Crystal record: RuZn2Ga (P63/mmc)

This crystal was modelled from RhZn2Ga (P63/mmc) by replacing Rh by Ru.

Structure relaxed by r2SCAN in our DFT code. Relaxed separately: the hybrid HSE06 (our DFT code) and PBEsol (our DFT code).

Computing times, on virtual CPUs of a shared AMD EPYC server
Method | k-points | One run
r2SCAN (our DFT code) | 11×11×5 | 38 s on 1 CPU
r2SCAN (VASP) | 11×11×5 | not given
PBEsol (our DFT code) | 11×11×5 | 26 s on 1 CPU
r2SCAN+SOC (our DFT code) | 11×11×5 | 59 s on 2 CPUs
HSE06 (our DFT code) | 9×9×4 | 42 s on 6 CPUs
PBEsol+DMFT (w2dynamics) | 14×14×6 | not given
One run is the wall time to compute the 8-atom cell from scratch, at fixed geometry with those k-points, plus any analysis of its bands, orbitals and charges, which differs between methods. DMFT's k-points and times are for primitive cells, which can have fewer atoms, and one run covers its bands and all the iterations of its loop.

The resistivity is only the part that phonons cause in a perfect, ordered crystal, by the Boltzmann equation with harmonic phonons and no thermal expansion. In tests, half of 74 compounds measured 1.1 to 2 times r2SCAN's value, or 1.2 to 2.1 times PBEsol's, in part from their defects. A quarter measured more, carbides often several times as much, and a few about a third less than was computed. The mean over directions is the inverse of the mean conductivity, and is near a polycrystal's value. HSE06 tends to make a metal's bands too wide and its moments too large, so a GGA is often nearer to measurement. The density of states is a broadened average over interpolated bands, and can be 20% or more from the value at the Fermi level itself.

The crystal is hexagonal (P63/mmc). Its primitive cell in POSCAR format:
RuZn2Ga
1.0
4.1995 0 0
-2.0997 3.6369 0
0 0 7.9408
Zn Ga Ru
4 2 2
Direct
0.3333 0.6667 0.5755
0.6667 0.3333 0.4245
0.6667 0.3333 0.0755
0.3333 0.6667 0.9245
0 0 0.25
0 0 0.75
0.3333 0.6667 0.25
0.6667 0.3333 0.75

Property | r2SCAN | HSE06 | PBEsol
Formation energy (eV/atom) | −0.123 | −0.166 | −0.086
Volume per atom (Å³) | 15.16 | 15.35 | 14.96
Resistivity from phonons at 300 K (mean over directions), in μΩ cm | n/a | n/a | 31.1
Bulk modulus (GPa) | n/a | n/a | 136
Density of states at E_F (states/eV per atom) | 0.42 | 0.29 | 0.44

It has no band gap in r2SCAN. It has none in HSE06 either. Dynamical mean-field theory (PBEsol+DMFT in w2dynamics; U = 4.7 eV and J = 0.62 eV on Ru d) describes the paramagnet at 600 K. Such results depend on U and J. The paramagnet is a Fermi liquid. It has a mass enhancement of 1.1 and no large unscreened d moment.

At 0 K, PBEsol finds no imaginary vibration in a supercell of 256 atoms.